Hf4NiPd7Zn4 (P-43m)

Hf4NiPd7Zn4 was modelled from HfPd2Sn (Fm-3m) by replacing 12.5% of the Pd by Ni in an ordered pattern, then replacing Sn by Zn.

How was it computed?
We optimised the atoms and lattice with plane-wave r2SCAN in our DFT code, keeping the symmetry. For comparison we relaxed it with the hybrid HSE06 (our DFT code) and the machine-learned potential MACE-MPA-0.

Computing times, on virtual CPUs of a shared AMD EPYC server
Method | k-points | One run
r2SCAN (our DFT code) | 5×5×5 | 79 s on 1 CPU
r2SCAN (VASP) | 5×5×5 | not given
MGGAC (VASP) | 5×5×5 | not given
r2SCAN+rVV10 (our DFT code) | 5×5×5 | 45 s on 1 CPU
HSE06 (our DFT code) | 5×5×5 | 59 s on 12 CPUs
MACE-MPA-0 | n/a | under 1 s on 1 CPU
One run is the wall time to compute the 16-atom cell from scratch, at fixed geometry with those k-points, plus any analysis of its bands, orbitals and charges, which differs between methods.

The properties listed below are for a state with no moment on Ni. HSE06 tends to make a metal's bands too wide and its moments too large, so a GGA is often nearer to measurement. The density of states is a broadened average over interpolated bands, and can be 20% or more from the value at the Fermi level itself.

Where are the atoms?
The crystal is cubic (P-43m). Its primitive cell in extended XYZ format, in Å:
16
Lattice="0 6.3167 0 0 0 6.3167 6.3167 0 0" pbc="T T T"
Ni 1.579 1.579 1.579
Pd 4.738 1.579 4.738
Pd 4.738 4.738 1.579
Pd 1.579 4.738 4.738
Pd 4.738 4.738 4.738
Pd 1.579 4.738 1.579
Pd 1.579 1.579 4.738
Pd 4.738 1.579 1.579
Zn 3.125 3.125 3.125
Zn 0.034 3.125 0.034
Zn 0.034 0.034 3.125
Zn 3.125 0.034 0.034
Hf 0.033 0.033 0.033
Hf 3.125 0.033 3.125
Hf 3.125 3.125 0.033
Hf 0.033 3.125 3.125

What does the calculation predict?
Formation energy (eV/atom): r2SCAN gives −0.633, HSE06 gives −0.727, MACE-MPA-0 gives −0.632
Volume per atom (Å³): r2SCAN gives 15.75, HSE06 gives 15.95, MACE-MPA-0 gives 16.07
Density of states within 0.4 eV of E_F (states/eV per atom): r2SCAN gives 0.53, HSE06 gives 0.45

It has no band gap in r2SCAN. It has none in HSE06 either.

What is known of its stability?
At 0 K, MACE-MPA-0 finds it unstable against strain.